Relaxed structures: Co5Ni4

One point defect at a time was put into Co5Ni4: Co vacancy (next to 8 Co and 4 Ni); Co vacancy (next to 6 Co and 6 Ni). The perfect cell has 27 atoms. Its lattice was held, and the atoms relaxed.

A neutral Co vacancy (next to 8 Co and 4 Ni) in Co5Ni4 (I4/mmm), 27-atom cell, spin-polarized, relaxed in PBEsol:
{"group": "I4/mmm", "cell": {"a": 7.341, "c": 10.405}, "sites": [["Co", "4e", 0, 0, 0.3329], ["Co", "8h", 0.1675, 0.1675, 0.5], ["Co", "16m", 0.1662, 0.1662, 0.1673], ["Ni", "8i", 0, 0.3283, 0], ["Ni", "16n", 0, 0.3324, 0.3341]]}

A neutral Co vacancy (next to 8 Co and 4 Ni) in Co5Ni4 (I4/mmm), 27-atom cell, spin-polarized, relaxed in r2SCAN:
{"group": "I4/mmm", "cell": {"a": 7.367, "c": 10.559}, "sites": [["Co", "4e", 0, 0, 0.3339], ["Co", "8h", 0.1672, 0.1672, 0.5], ["Co", "16m", 0.1655, 0.1655, 0.1671], ["Ni", "8i", 0, 0.3298, 0], ["Ni", "16n", 0, 0.3337, 0.3335]]}

A neutral Co vacancy (next to 6 Co and 6 Ni) in Co5Ni4 (I4/mmm), 27-atom cell, spin-polarized, relaxed in PBEsol:
{"group": "Fmm2", "cell": {"a": 10.381, "b": 10.405, "c": 10.381}, "sites": [["Co", "4a", 0, 0, 0.0003], ["Co", "4a", 0, 0, 0.6653], ["Co", "8c", 0, 0.1664, 0.5003], ["Co", "8c", 0, 0.1674, 0.1649], ["Co", "8c", 0, 0.1677, 0.8341], ["Co", "8d", 0.1669, 0, 0.5], ["Co", "16e", 0.1658, 0.1669, 0.9996], ["Ni", "8d", 0.1647, 0, 0.1672], ["Ni", "8d", 0.1668, 0, 0.8338], ["Ni", "16e", 0.1648, 0.165, 0.3342], ["Ni", "16e", 0.1664, 0.1667, 0.6662]]}

A neutral Co vacancy (next to 6 Co and 6 Ni) in Co5Ni4 (I4/mmm), 27-atom cell, spin-polarized, relaxed in r2SCAN:
{"group": "Fmm2", "cell": {"a": 10.418, "b": 10.559, "c": 10.418}, "sites": [["Co", "4a", 0, 0, 0.0005], ["Co", "4a", 0, 0, 0.6652], ["Co", "8c", 0, 0.1665, 0.1658], ["Co", "8c", 0, 0.1666, 0.4999], ["Co", "8c", 0, 0.1674, 0.8339], ["Co", "8d", 0.1664, 0, 0.499], ["Co", "16e", 0.1655, 0.1665, 0.9998], ["Ni", "8d", 0.165, 0, 0.1692], ["Ni", "8d", 0.1671, 0, 0.8325], ["Ni", "16e", 0.1664, 0.1651, 0.3336], ["Ni", "16e", 0.1673, 0.1665, 0.6665]]}
